Relaxed structures: Cu3TaS4

In Cu3TaS4, one S atom in 16 was replaced by P, Br or Bi. All runs used one cell of 32 atoms, in which the atoms and the lattice relaxed.

Cu3TaS4 (P-43m), relaxed in PBEsol (GPAW):
{"group": "P-43m", "cell": {"a": 5.448}, "sites": [["Cu", "3d", 0, 0, 0.5], ["S", "4e", 0.2446, 0.2446, 0.7554], ["Ta", "1a", 0, 0, 0]]}

Cu3TaS4 (P-43m), relaxed in SCAN (VASP):
{"group": "P-43m", "cell": {"a": 5.454}, "sites": [["Cu", "3d", 0, 0, 0.5], ["S", "4e", 0.2432, 0.2432, 0.7568], ["Ta", "1a", 0, 0, 0]]}

P substituting for S in Cu3TaS4 (P-43m), 1 in 16, relaxed in PBEsol (GPAW):
{"group": "R3m", "cell": {"a": 15.423, "c": 9.441}, "sites": [["Cu", "9b", 0.082, 0.1641, 0.6704], ["Cu", "9b", 0.166, 0.083, 0.3319], ["Cu", "18c", 0.0004, 0.2501, 0], ["P", "3a", 0, 0, 0.7493], ["S", "9b", 0.0817, 0.1634, 0.4177], ["S", "9b", 0.167, 0.3341, 0.077], ["S", "9b", 0.1701, 0.085, 0.0839], ["S", "18c", 0.0043, 0.2522, 0.7518], ["Ta", "3a", 0, 0, 0.499], ["Ta", "9b", 0.167, 0.334, 0.8327]]}

Br substituting for S in Cu3TaS4 (P-43m), 1 in 16, spin-polarized, relaxed in PBEsol (GPAW):
{"group": "R3m", "cell": {"a": 15.468, "c": 9.432}, "sites": [["Br", "3a", 0, 0, 0.2776], ["Cu", "9b", 0.0924, 0.1848, 0.1491], ["Cu", "9b", 0.1655, 0.0828, 0.8348], ["Cu", "18c", 0.0007, 0.2486, 0.5005], ["S", "9b", 0.0001, 0.5001, 0.2467], ["S", "9b", 0.0803, 0.1606, 0.9146], ["S", "9b", 0.1689, 0.0844, 0.5862], ["S", "18c", 0.0053, 0.2545, 0.2514], ["Ta", "3a", 0, 0, 0.0107], ["Ta", "9b", 0.1677, 0.3355, 0.3353]]}

Bi substituting for S in Cu3TaS4 (P-43m), 1 in 16, spin-polarized, relaxed in PBEsol (GPAW):
{"group": "R3m", "cell": {"a": 15.526, "c": 9.442}, "sites": [["Bi", "3a", 0, 0, 0.2969], ["Cu", "9b", 0.087, 0.174, 0.1583], ["Cu", "9b", 0.1656, 0.0828, 0.8326], ["Cu", "18c", 0.0014, 0.2494, 0.4999], ["S", "9b", 0.0807, 0.1614, 0.9146], ["S", "9b", 0.1671, 0.3342, 0.5772], ["S", "9b", 0.1696, 0.0848, 0.5845], ["S", "18c", 0.0063, 0.2551, 0.2504], ["Ta", "3a", 0, 0, 0.0011], ["Ta", "9b", 0.1678, 0.3355, 0.3329]]}

Bi substituting for S in Cu3TaS4 (P-43m), 1 in 16, spin-polarized, relaxed in SCAN (VASP):
{"group": "R3m", "cell": {"a": 15.586, "c": 9.464}, "sites": [["Bi", "3a", 0, 0, 0.2945], ["Cu", "9b", 0.0866, 0.1732, 0.1586], ["Cu", "9b", 0.1652, 0.0826, 0.833], ["Cu", "18c", 0.0015, 0.2496, 0.5002], ["S", "9b", 0.0802, 0.1603, 0.9153], ["S", "9b", 0.1671, 0.3343, 0.5752], ["S", "9b", 0.171, 0.0855, 0.5852], ["S", "18c", 0.0077, 0.2558, 0.2507], ["Ta", "3a", 0, 0, 0.0004], ["Ta", "9b", 0.1677, 0.3355, 0.3327]]}
